Relaxed structures: SrCa2MgAu4

Films of SrCa2MgAu4 with (10-10) faces were cut to different thicknesses. Each has the bulk's composition, and bare surfaces. Indices refer to the conventional cell of the ordered crystal (R-3m). The in-plane lattice was held at the bulk's, and all atoms relaxed.

SrCa2MgAu4 (R-3m), relaxed in PBEsol:
{"group": "R-3m", "cell": {"a": 4.987, "c": 25.315}, "sites": [["Au", "6c", 0, 0, 0.1276], ["Au", "6c", 0, 0, 0.3906], ["Ca", "6c", 0, 0, 0.2434], ["Mg", "3b", 0, 0, 0.5], ["Sr", "3a", 0, 0, 0]]}

The (10-10) surface of SrCa2MgAu4 (R-3m), 4.3 Å film, relaxed in r2SCAN:
24
Lattice="25.8802 0 0 0 5.0294 0 0 0 15.8729" pbc="T T F"
Ca 11.801 2.515 5.659
Sr 17.915 2.515 5.722
Au 14.699 2.515 6.021
Ca 23.871 2.515 6.65
Au 20.801 2.515 6.752
Ca 15.258 0 7.439
Au 0.843 2.515 7.45
Mg 4.035 2.515 7.401
Au 12.101 0 7.529
Au 18.597 0 7.618
Au 6.716 2.515 7.71
Sr 8.627 0 7.936
Mg 21.567 0 7.936
Au 10.537 2.515 8.163
Au 5.152 0 8.344
Au 24.537 0 8.255
Ca 1.995 0 8.434
Au 16.41 2.515 8.423
Mg 13.218 2.515 8.472
Au 22.333 2.515 9.12
Ca 19.263 2.515 9.223
Au 2.555 2.515 9.852
Ca 5.452 2.515 10.214
Sr 25.218 2.515 10.151

The (10-10) surface of SrCa2MgAu4 (R-3m), 4.3 Å film, relaxed in PBEsol:
24
Lattice="25.2907 0 0 0 4.9884 0 0 0 15.8729" pbc="T T F"
Ca 11.497 2.494 5.531
Sr 17.547 2.494 5.606
Au 14.363 2.494 5.825
Au 20.33 2.494 6.75
Ca 23.378 2.494 6.714
Ca 14.882 0 7.233
Au 11.758 0 7.399
Au 18.126 0 7.538
Mg 3.916 2.494 7.548
Au 0.847 2.494 7.651
Sr 8.43 0 7.936
Mg 21.076 0 7.936
Au 6.587 2.494 7.85
Au 10.273 2.494 8.022
Au 16.014 2.494 8.222
Au 24.025 0 8.334
Mg 12.945 2.494 8.325
Au 5.102 0 8.474
Ca 1.979 0 8.64
Au 21.821 2.494 9.123
Ca 18.773 2.494 9.159
Au 2.497 2.494 10.048
Ca 5.363 2.494 10.342
Sr 24.605 2.494 10.267

The (10-10) surface of SrCa2MgAu4 (R-3m), 5.7 Å film, relaxed in r2SCAN:
32
Lattice="25.8802 0 0 0 5.0294 0 0 0 17.3094" pbc="T T F"
Ca 12.155 2.515 5.855
Au 15.065 2.515 6.097
Au 6.642 2.515 6.29
Sr 18.223 2.515 6.336
Sr 8.688 0 6.529
Au 1.347 2.515 6.866
Mg 4.106 2.515 7.319
Au 21.143 2.515 7.292
Ca 24.191 2.515 7.294
Au 5.54 0 7.482
Au 11.871 0 7.461
Ca 15.022 0 7.533
Ca 1.51 0 8.239
Mg 21.397 0 8.205
Au 10.238 2.515 8.192
Au 18.119 0 8.409
Au 16.387 2.515 8.9
Au 24.269 0 9.118
Ca 7.117 2.515 9.071
Mg 13.11 2.515 9.105
Au 3.087 2.515 9.828
Ca 19.485 2.515 9.777
Au 22.636 2.515 9.848
Mg 4.521 0 9.99
Ca 10.315 0 10.015
Au 13.363 0 10.017
Au 7.28 0 10.443
Sr 25.819 2.515 10.781
Au 1.985 0 11.019
Sr 16.284 0 10.974
Au 19.442 0 11.212
Ca 22.352 0 11.454

The (10-10) surface of SrCa2MgAu4 (R-3m), 5.7 Å film, relaxed in PBEsol:
32
Lattice="25.2907 0 0 0 4.9884 0 0 0 17.3094" pbc="T T F"
Ca 11.802 2.494 5.778
Au 14.634 2.494 6.19
Au 6.559 2.494 6.27
Sr 17.773 2.494 6.337
Sr 8.507 0 6.513
Au 1.315 2.494 6.933
Mg 4.05 2.494 7.295
Au 20.635 2.494 7.346
Ca 23.635 2.494 7.327
Au 11.612 0 7.444
Au 5.502 0 7.546
Ca 14.737 0 7.525
Au 10.024 2.494 8.159
Ca 1.454 0 8.272
Au 17.734 0 8.416
Mg 20.842 0 8.375
Mg 12.879 2.494 8.934
Au 15.987 2.494 8.893
Ca 6.976 2.494 9.038
Au 23.697 0 9.15
Au 2.928 2.494 9.763
Ca 18.984 2.494 9.784
Au 22.109 2.494 9.866
Mg 4.381 0 10.015
Ca 10.086 0 9.983
Au 13.086 0 9.964
Au 7.115 0 10.376
Sr 25.214 2.494 10.796
Au 1.871 0 11.04
Sr 15.948 0 10.972
Au 19.087 0 11.119
Ca 21.919 0 11.531

The (10-10) surface of SrCa2MgAu4 (R-3m), 7.2 Å film, relaxed in r2SCAN:
40
Lattice="25.8802 0 0 0 5.0294 0 0 0 18.7458" pbc="T T F"
Sr 17.817 2.515 5.981
Ca 12.103 2.515 6.288
Au 6.915 2.515 6.368
Au 1.168 2.515 6.494
Ca 23.793 2.515 6.48
Sr 8.781 0 6.837
Mg 4.301 2.515 6.985
Au 14.845 2.515 7.228
Au 20.711 2.515 7.207
Ca 2.146 0 7.69
Au 18.804 0 7.662
Au 5.332 0 7.759
Au 12.133 0 8.079
Au 24.317 0 8.082
Ca 15.726 0 8.347
Mg 21.516 0 8.325
Au 10.173 2.515 8.555
Ca 6.946 2.515 9.213
Au 22.73 2.515 9.268
Sr 0 2.515 9.373
Mg 12.94 2.515 9.373
Au 3.15 2.515 9.478
Ca 18.934 2.515 9.533
Au 15.707 2.515 10.191
Mg 4.364 0 10.421
Ca 10.154 0 10.399
Au 1.564 0 10.664
Au 13.747 0 10.666
Au 20.548 0 10.986
Au 7.076 0 11.084
Ca 23.734 0 11.055
Au 5.169 2.515 11.539
Au 11.035 2.515 11.518
Mg 21.579 2.515 11.761
Sr 17.099 0 11.909
Ca 2.087 2.515 12.266
Au 24.712 2.515 12.252
Au 18.965 2.515 12.378
Ca 13.777 2.515 12.458
Sr 8.063 2.515 12.765

The (10-10) surface of SrCa2MgAu4 (R-3m), 7.2 Å film, relaxed in PBEsol:
40
Lattice="25.2907 0 0 0 4.9884 0 0 0 18.7458" pbc="T T F"
Sr 17.378 2.494 5.932
Ca 11.813 2.494 6.308
Au 1.17 2.494 6.535
Au 6.751 2.494 6.469
Ca 23.271 2.494 6.471
Sr 8.577 0 6.893
Mg 4.147 2.494 6.998
Au 20.23 2.494 7.142
Au 14.512 2.494 7.265
Au 18.424 0 7.538
Ca 2.07 0 7.739
Au 5.269 0 7.745
Au 11.841 0 8.097
Au 23.851 0 8.066
Ca 15.413 0 8.332
Mg 21.054 0 8.327
Au 9.937 2.494 8.574
Au 22.198 2.494 9.219
Ca 6.77 2.494 9.284
Sr 0 2.494 9.373
Mg 12.645 2.494 9.373
Au 3.093 2.494 9.527
Ca 18.521 2.494 9.462
Au 15.354 2.494 10.172
Mg 4.237 0 10.419
Ca 9.877 0 10.414
Au 13.45 0 10.649
Au 1.44 0 10.68
Au 20.022 0 11.001
Ca 23.221 0 11.007
Au 6.867 0 11.208
Au 10.778 2.494 11.481
Au 5.061 2.494 11.604
Mg 21.143 2.494 11.748
Sr 16.713 0 11.853
Au 24.12 2.494 12.211
Ca 2.02 2.494 12.275
Au 18.539 2.494 12.277
Ca 13.477 2.494 12.438
Sr 7.913 2.494 12.814
